Relaxed structures: V5Se4

In V5Se4, one V atom in 15 (12-fold site) was replaced by Ag, Sb or Au. All runs used one cell of 27 atoms, in which the atoms and the lattice relaxed.

V5Se4 (I4/m), relaxed in HSE12s:
{"group": "I4/m", "cell": {"a": 9.219, "c": 3.253}, "sites": [["Se", "8h", 0.0636, 0.7222, 0], ["V", "2a", 0, 0, 0], ["V", "8h", 0.1195, 0.1954, 0.5]]}

Ag substituting for V (12-fold site) in V5Se4 (I4/m), 1 in 15, relaxed in r2SCAN:
{"group": "I4/m", "cell": {"a": 9.343, "c": 9.96}, "sites": [["Ag", "2a", 0, 0, 0], ["Se", "8h", 0.0661, 0.7155, 0], ["Se", "16i", 0.0628, 0.725, 0.3329], ["V", "4e", 0, 0, 0.3344], ["V", "8h", 0.118, 0.1918, 0.5], ["V", "16i", 0.1243, 0.1971, 0.1691]]}

Ag substituting for V (12-fold site) in V5Se4 (I4/m), 1 in 15, relaxed in PBEsol:
{"group": "I4/m", "cell": {"a": 9.278, "c": 9.736}, "sites": [["Ag", "2a", 0, 0, 0], ["Se", "8h", 0.0631, 0.7113, 0], ["Se", "16i", 0.0604, 0.7249, 0.3322], ["V", "4e", 0, 0, 0.3327], ["V", "8h", 0.1195, 0.1935, 0.5], ["V", "16i", 0.1259, 0.1991, 0.1662]]}

Ag substituting for V (12-fold site) in V5Se4 (I4/m), 1 in 15, relaxed in HSE06:
{"group": "I4/m", "cell": {"a": 9.289, "c": 9.772}, "sites": [["Ag", "2a", 0, 0, 0], ["Se", "8h", 0.0629, 0.7163, 0], ["Se", "16i", 0.0596, 0.7231, 0.333], ["V", "4e", 0, 0, 0.3366], ["V", "8h", 0.1208, 0.1944, 0.5], ["V", "16i", 0.1297, 0.2009, 0.1721]]}

Ag substituting for V (12-fold site) in V5Se4 (I4/m), 1 in 15, relaxed in HSE12s:
{"group": "I4/m", "cell": {"a": 9.331, "c": 9.815}, "sites": [["Ag", "2a", 0, 0, 0], ["Se", "8h", 0.0594, 0.7187, 0], ["Se", "16i", 0.0522, 0.7248, 0.3326], ["V", "4e", 0, 0, 0.3413], ["V", "8h", 0.1285, 0.1924, 0.5], ["V", "16i", 0.1415, 0.2023, 0.1741]]}

Sb substituting for V (12-fold site) in V5Se4 (I4/m), 1 in 15, relaxed in r2SCAN:
{"group": "I4/m", "cell": {"a": 9.427, "c": 10.391}, "sites": [["Sb", "2a", 0, 0, 0], ["Se", "8h", 0.0836, 0.6893, 0], ["Se", "16i", 0.0701, 0.7394, 0.3229], ["V", "4e", 0, 0, 0.2923], ["V", "8h", 0.0885, 0.1606, 0.5], ["V", "16i", 0.1132, 0.1922, 0.1428]]}

Sb substituting for V (12-fold site) in V5Se4 (I4/m), 1 in 15, relaxed in PBEsol:
{"group": "I4/m", "cell": {"a": 9.367, "c": 9.612}, "sites": [["Sb", "2a", 0, 0, 0], ["Se", "8h", 0.062, 0.6925, 0], ["Se", "16i", 0.0606, 0.7296, 0.3291], ["V", "4e", 0, 0, 0.3215], ["V", "8h", 0.1182, 0.1908, 0.5], ["V", "16i", 0.1284, 0.2008, 0.1569]]}

Sb substituting for V (12-fold site) in V5Se4 (I4/m), 1 in 15, relaxed in HSE06:
{"group": "I4/m", "cell": {"a": 9.405, "c": 10.619}, "sites": [["Sb", "2a", 0, 0, 0], ["Se", "8h", 0.0918, 0.6952, 0], ["Se", "16i", 0.0736, 0.7415, 0.3245], ["V", "4e", 0, 0, 0.2969], ["V", "8h", 0.0808, 0.1594, 0.5], ["V", "16i", 0.1006, 0.1826, 0.148]]}

Sb substituting for V (12-fold site) in V5Se4 (I4/m), 1 in 15, relaxed in HSE12s:
{"group": "I4/m", "cell": {"a": 9.407, "c": 10.624}, "sites": [["Sb", "2a", 0, 0, 0], ["Se", "8h", 0.0948, 0.6959, 0], ["Se", "16i", 0.0741, 0.7422, 0.3252], ["V", "4e", 0, 0, 0.2905], ["V", "8h", 0.0796, 0.1581, 0.5], ["V", "16i", 0.0991, 0.1826, 0.1483]]}

Au substituting for V (12-fold site) in V5Se4 (I4/m), 1 in 15, relaxed in r2SCAN:
{"group": "I4/m", "cell": {"a": 9.39, "c": 9.869}, "sites": [["Au", "2a", 0, 0, 0], ["Se", "8h", 0.0679, 0.7045, 0], ["Se", "16i", 0.0643, 0.7291, 0.3305], ["V", "4e", 0, 0, 0.3272], ["V", "8h", 0.1154, 0.1904, 0.5], ["V", "16i", 0.1237, 0.1975, 0.1601]]}

Au substituting for V (12-fold site) in V5Se4 (I4/m), 1 in 15, relaxed in PBEsol:
{"group": "I4/m", "cell": {"a": 9.318, "c": 9.66}, "sites": [["Au", "2a", 0, 0, 0], ["Se", "8h", 0.0643, 0.7023, 0], ["Se", "16i", 0.0611, 0.7281, 0.3303], ["V", "4e", 0, 0, 0.3268], ["V", "8h", 0.118, 0.1923, 0.5], ["V", "16i", 0.126, 0.1998, 0.1598]]}

Au substituting for V (12-fold site) in V5Se4 (I4/m), 1 in 15, relaxed in HSE06:
{"group": "I4/m", "cell": {"a": 9.34, "c": 9.663}, "sites": [["Au", "2a", 0, 0, 0], ["Se", "8h", 0.0652, 0.7071, 0], ["Se", "16i", 0.062, 0.7263, 0.3316], ["V", "4e", 0, 0, 0.3304], ["V", "8h", 0.1185, 0.1944, 0.5], ["V", "16i", 0.1266, 0.2009, 0.1642]]}

Au substituting for V (12-fold site) in V5Se4 (I4/m), 1 in 15, relaxed in HSE12s:
{"group": "I4/m", "cell": {"a": 9.318, "c": 9.691}, "sites": [["Au", "2a", 0, 0, 0], ["Se", "8h", 0.0643, 0.7088, 0], ["Se", "16i", 0.0616, 0.7256, 0.3319], ["V", "4e", 0, 0, 0.3332], ["V", "8h", 0.1183, 0.1945, 0.5], ["V", "16i", 0.1274, 0.2009, 0.1674]]}
